Crystal record: TiBiScRuO6 (R3)

This crystal was modelled from TiBiFe2O6 (R3; itself made from BiFeO3 by substitution) by replacing Fe by Sc, then replacing 50% of the Sc by Ru in an ordered pattern.

How was it computed?
The geometry is from PBEsol (VASP, 520 eV cutoff) under symmetry constraints. Single-point runs followed with the hybrid HSE06 (VASP). Values from the machine-learned potential SevenNet-l3i5 follow a separate relaxation.

Computing times, on virtual CPUs of a shared server
Method | k-points | One run
PBEsol (VASP) | 7×7×7 | not given
r2SCAN (GPAW) | 7×7×7 | 10 min on 8 CPUs
HSE06 (VASP) | 4×4×4 | not given
SevenNet-l3i5 | n/a | under 1 s on 1 CPU
One run is the wall time to compute the 10-atom cell from scratch, at fixed geometry with those k-points, plus any analysis of its bands, orbitals and charges, which differs between methods.

Spin-orbit coupling is left out of the properties listed below, though the crystal holds Bi. In PBEsol, the conduction edge lies off the points of symmetry and was only roughly located, which at times puts the electron mass 10% or more off.

Where are the atoms?
The crystal is trigonal, R3 (No. 146, hexagonal axes), with a = 5.230 Å, c = 15.192 Å. Its sites are O 9b (0.3669, 0.2887, 0.2217), 9b (0.3298, 0.0003, 0.0401); Ti 3a (0, 0, 0.9892); Ru 3a (0, 0, 0.7916); Sc 3a (0, 0, 0.2870); Bi 3a (0, 0, 0.4929).

What is known of its stability?
At 0 K, SevenNet-l3i5 finds no imaginary vibration in a supercell of 80 atoms. Its PBEsol energy of mixing from TiBiSc2O6 and TiBiRu2O6 in the R3 structure is −8 meV/atom.

What does the calculation predict?
Property | Method and value
Band gap (eV) | PBEsol gives 1.07, HSE06 gives 2.58
Formation energy (eV/atom) | PBEsol gives −2.159, SevenNet-l3i5 gives −2.020
Volume per atom (Å³) | PBEsol gives 12.00, SevenNet-l3i5 gives 12.47
Bulk modulus (GPa) | SevenNet-l3i5 gives 142
Harmonic-mean electron mass (m_e) | PBEsol gives 3.402

In PBEsol the gap is indirect; the valence edge is mainly Ru d; the conduction edge is mainly Ti d and Ru d.